Relaxed structures: Cu7PtAu

Biaxial strain was applied to Cu7PtAu in the (100) plane. Positive strain is tensile. Indices refer to the conventional cell of the ordered crystal (Imm2). The atoms and the rest of the lattice relaxed, so that the only stress is the imposed one.

Cu7PtAu (Imm2), +0.8% biaxial strain in the (100) plane, relaxed in r2SCAN (VASP):
{"group": "Imm2", "cell": {"a": 2.7, "b": 7.965, "c": 10.723}, "sites": [["Au", "2a", 0, 0, 0.0002], ["Cu", "2a", 0, 0, 0.6671], ["Cu", "4d", 0, 0.3203, 0.6686], ["Cu", "4d", 0, 0.3328, 0.3273], ["Cu", "4d", 0, 0.3374, 0.0041], ["Pt", "2a", 0, 0, 0.3327]]}

Cu7PtAu (Imm2), +0.8% biaxial strain in the (100) plane, relaxed in PBEsol (VASP):
{"group": "Imm2", "cell": {"a": 2.679, "b": 7.922, "c": 10.698}, "sites": [["Au", "2a", 0, 0, 0.0002], ["Cu", "2a", 0, 0, 0.6671], ["Cu", "4d", 0, 0.3213, 0.6685], ["Cu", "4d", 0, 0.3326, 0.3277], ["Cu", "4d", 0, 0.3371, 0.0039], ["Pt", "2a", 0, 0, 0.3326]]}

Cu7PtAu (Imm2), +1.6% biaxial strain in the (100) plane, relaxed in r2SCAN (VASP):
{"group": "Imm2", "cell": {"a": 2.68, "b": 8.028, "c": 10.808}, "sites": [["Au", "2a", 0, 0, 0.0005], ["Cu", "2a", 0, 0, 0.6673], ["Cu", "4d", 0, 0.3195, 0.6686], ["Cu", "4d", 0, 0.3325, 0.3277], ["Cu", "4d", 0, 0.3378, 0.0037], ["Pt", "2a", 0, 0, 0.3322]]}

Cu7PtAu (Imm2), +1.6% biaxial strain in the (100) plane, relaxed in PBEsol (VASP):
{"group": "Imm2", "cell": {"a": 2.659, "b": 7.985, "c": 10.783}, "sites": [["Au", "2a", 0, 0, 0.0005], ["Cu", "2a", 0, 0, 0.6672], ["Cu", "4d", 0, 0.3207, 0.6685], ["Cu", "4d", 0, 0.3323, 0.3281], ["Cu", "4d", 0, 0.3374, 0.0035], ["Pt", "2a", 0, 0, 0.3322]]}

Cu7PtAu (Imm2), +2.4% biaxial strain in the (100) plane, relaxed in r2SCAN (VASP):
{"group": "Imm2", "cell": {"a": 2.662, "b": 8.091, "c": 10.893}, "sites": [["Au", "2a", 0, 0, 0.0005], ["Cu", "2a", 0, 0, 0.6675], ["Cu", "4d", 0, 0.3191, 0.6686], ["Cu", "4d", 0, 0.3321, 0.3279], ["Cu", "4d", 0, 0.3381, 0.0035], ["Pt", "2a", 0, 0, 0.332]]}

Cu7PtAu (Imm2), +2.4% biaxial strain in the (100) plane, relaxed in PBEsol (VASP):
{"group": "Imm2", "cell": {"a": 2.642, "b": 8.047, "c": 10.868}, "sites": [["Au", "2a", 0, 0, 0.0006], ["Cu", "2a", 0, 0, 0.6674], ["Cu", "4d", 0, 0.32, 0.6685], ["Cu", "4d", 0, 0.332, 0.3284], ["Cu", "4d", 0, 0.3376, 0.0031], ["Pt", "2a", 0, 0, 0.3319]]}

Cu7PtAu (Imm2), +2.4% biaxial strain in the (100) plane, other dimensions held, relaxed in r2SCAN (VASP):
{"group": "Imm2", "cell": {"a": 2.723, "b": 8.091, "c": 10.893}, "sites": [["Au", "2a", 0, 0, 0.9992], ["Cu", "2a", 0, 0, 0.6673], ["Cu", "4d", 0, 0.3214, 0.6689], ["Cu", "4d", 0, 0.3319, 0.3271], ["Cu", "4d", 0, 0.3379, 0.0041], ["Pt", "2a", 0, 0, 0.3333]]}

Cu7PtAu (Imm2), +2.4% biaxial strain in the (100) plane, other dimensions held, relaxed in PBEsol (VASP):
{"group": "Imm2", "cell": {"a": 2.7, "b": 8.047, "c": 10.868}, "sites": [["Au", "2a", 0, 0, 0.9995], ["Cu", "2a", 0, 0, 0.6673], ["Cu", "4d", 0, 0.3223, 0.6688], ["Cu", "4d", 0, 0.3318, 0.3277], ["Cu", "4d", 0, 0.3375, 0.0036], ["Pt", "2a", 0, 0, 0.333]]}
